Relaxed structures: In5As4Sb

In In5As4Sb, every In atom was replaced by Al or Ga. Each began in the structure of In5As4Sb, and the atoms and the lattice relaxed within its symmetry.

In5As4Sb (I-4m2), relaxed in vdW-DF3-opt2 (Quantum ESPRESSO):
{"group": "I-4m2", "cell": {"a": 4.414, "c": 31.022}, "sites": [["As", "4e", 0, 0, 0.2014], ["As", "4e", 0, 0, 0.3957], ["In", "2c", 0, 0.5, 0.25], ["In", "4f", 0, 0.5, 0.0556], ["In", "4f", 0, 0.5, 0.6529], ["Sb", "2a", 0, 0, 0]]}

In5As4Sb (I-4m2), relaxed in AM05 (VASP):
{"group": "I-4m2", "cell": {"a": 4.387, "c": 30.861}, "sites": [["As", "4e", 0, 0, 0.2014], ["As", "4e", 0, 0, 0.3957], ["In", "2c", 0, 0.5, 0.25], ["In", "4f", 0, 0.5, 0.0556], ["In", "4f", 0, 0.5, 0.6529], ["Sb", "2a", 0, 0, 0]]}

Al5As4Sb (I-4m2), relaxed in vdW-DF3-opt2 (Quantum ESPRESSO):
{"group": "I-4m2", "cell": {"a": 4.107, "c": 28.953}, "sites": [["Al", "2c", 0, 0.5, 0.25], ["Al", "4f", 0, 0.5, 0.0562], ["Al", "4f", 0, 0.5, 0.6533], ["As", "4e", 0, 0, 0.2016], ["As", "4e", 0, 0, 0.3952], ["Sb", "2a", 0, 0, 0]]}

Al5As4Sb (I-4m2), relaxed in AM05 (VASP):
{"group": "I-4m2", "cell": {"a": 4.095, "c": 28.869}, "sites": [["Al", "2c", 0, 0.5, 0.25], ["Al", "4f", 0, 0.5, 0.0565], ["Al", "4f", 0, 0.5, 0.6534], ["As", "4e", 0, 0, 0.2017], ["As", "4e", 0, 0, 0.395], ["Sb", "2a", 0, 0, 0]]}

Ga5As4Sb (I-4m2), relaxed in vdW-DF3-opt2 (Quantum ESPRESSO):
{"group": "I-4m2", "cell": {"a": 4.108, "c": 28.896}, "sites": [["As", "4e", 0, 0, 0.2015], ["As", "4e", 0, 0, 0.3957], ["Ga", "2c", 0, 0.5, 0.25], ["Ga", "4f", 0, 0.5, 0.0557], ["Ga", "4f", 0, 0.5, 0.653], ["Sb", "2a", 0, 0, 0]]}

Ga5As4Sb (I-4m2), relaxed in AM05 (VASP):
{"group": "I-4m2", "cell": {"a": 4.08, "c": 28.724}, "sites": [["As", "4e", 0, 0, 0.2015], ["As", "4e", 0, 0, 0.3956], ["Ga", "2c", 0, 0.5, 0.25], ["Ga", "4f", 0, 0.5, 0.0559], ["Ga", "4f", 0, 0.5, 0.653], ["Sb", "2a", 0, 0, 0]]}

Ga5As4Sb (I-4m2), held on the lattice of In5As4Sb, relaxed in vdW-DF3-opt2 (Quantum ESPRESSO):
{"group": "I-4m2", "cell": {"a": 4.414, "c": 31.022}, "sites": [["As", "4e", 0, 0, 0.2015], ["As", "4e", 0, 0, 0.3959], ["Ga", "2c", 0, 0.5, 0.25], ["Ga", "4f", 0, 0.5, 0.0552], ["Ga", "4f", 0, 0.5, 0.653], ["Sb", "2a", 0, 0, 0]]}

Ga5As4Sb (I-4m2), held on the lattice of In5As4Sb, relaxed in AM05 (VASP):
{"group": "I-4m2", "cell": {"a": 4.387, "c": 30.862}, "sites": [["As", "4e", 0, 0, 0.2013], ["As", "4e", 0, 0, 0.396], ["Ga", "2c", 0, 0.5, 0.25], ["Ga", "4f", 0, 0.5, 0.0552], ["Ga", "4f", 0, 0.5, 0.6527], ["Sb", "2a", 0, 0, 0]]}
